Magnetic moments of Mg17Eu2Ir4 (I-42m)

The starting structure is that of Mg17Ce2Ru4 (I-42m), with Ce replaced by Eu, and Ru replaced by Ir.

Method
VASP relaxed the atoms and the lattice in PBE+U, with PBE PAW potentials (Mg, Eu, Ir), a 520 eV cutoff, Gaussian smearing of 0.1 eV, U = 6 eV on Eu f and 4×4×4 k-points along the computed cell's own vectors. The spins are collinear and spin–orbit coupling is left out, so no moment has an orbital part. An atom's moment is the part within a sphere round it, so the atoms' moments needn't add up to the cell's. In a test, a search of spin orders like the one below ended with antiparallel spins for three in four known antiferromagnets, and with parallel ones for seven in eight ferromagnets.

Computing times, on virtual CPUs of a shared server
Method | k-points | Work | Runs | Total CPU time
PBE+U (VASP) | 4×4×4 | 1 cell of 23 atoms, relaxed | 3 | 9.6 h
A total includes any relaxation, mostly from another method's geometry, and further runs for band edges, spin states, other properties or references, whose cells and meshes can differ.

The PBE+U formation energy is against the pure elements, each relaxed by the same method, and has no fitted corrections. In a test on known compounds, such values lay typically 0.05 eV per atom from measured enthalpies, and over 0.18 in one case of ten. It doesn't show whether the crystal is stable against other compounds.

Structure
The crystal is tetragonal (I-42m). Its 23-atom cell in extended XYZ format, in Å:
23
Lattice="-5.0442 5.0442 4.9976 5.0442 -5.0442 4.9976 5.0442 5.0442 -4.9976" pbc="T T T"
Mg 0 0 0
Mg 0 3.119 4.998
Mg 5.044 1.925 0
Mg 1.925 5.044 0
Mg 3.119 0 4.998
Mg 2.175 2.175 0.675
Mg 2.869 2.869 5.673
Mg 2.869 -2.869 4.323
Mg -2.869 2.869 4.323
Mg 5.455 -2.056 3.119
Mg 4.633 2.056 3.119
Mg -0.411 2.988 1.878
Mg 0.411 7.1 1.878
Mg 7.1 0.411 1.878
Mg 2.988 -0.411 1.878
Mg -2.056 5.455 3.119
Mg 2.056 4.633 3.119
Eu 0 0 6.66
Eu 0 0 3.336
Ir 3.067 3.067 -1.669
Ir 1.977 1.977 3.329
Ir 1.977 -1.977 6.667
Ir -1.977 1.977 6.667

Spin moments in μB, in the same order of atoms:
PBE+U: 0.00 0.00 0.00 0.00 0.00 0.00 0.00 0.00 0.00 0.00 0.00 0.00 0.00 0.00 0.00 0.00 0.00 6.75 6.75 −0.04 −0.04 −0.04 −0.04

Results
Property | Method and value
Net spin moment of the 23-atom cell | PBE+U gives 14.21 μB
Formation energy | PBE+U gives −0.196 eV/atom
Volume | PBE+U gives 22.11 Å³ per atom

In PBE+U the state given has parallel spins, and no gap or one of under 0.1 eV. Its spins started with sizes of 7 μB on Eu. The crystal was first relaxed from a start with parallel spins, and one other pattern of signs was then tried at that geometry. The first state is the one given. The other had antiparallel spins that cancel, and lay 11 meV per atom of Eu above it. An order that wasn't tried may lie lower. The relaxation kept the symmetry of the atoms and their starting spins. Any distortions of under 0.02 Å were then averaged out.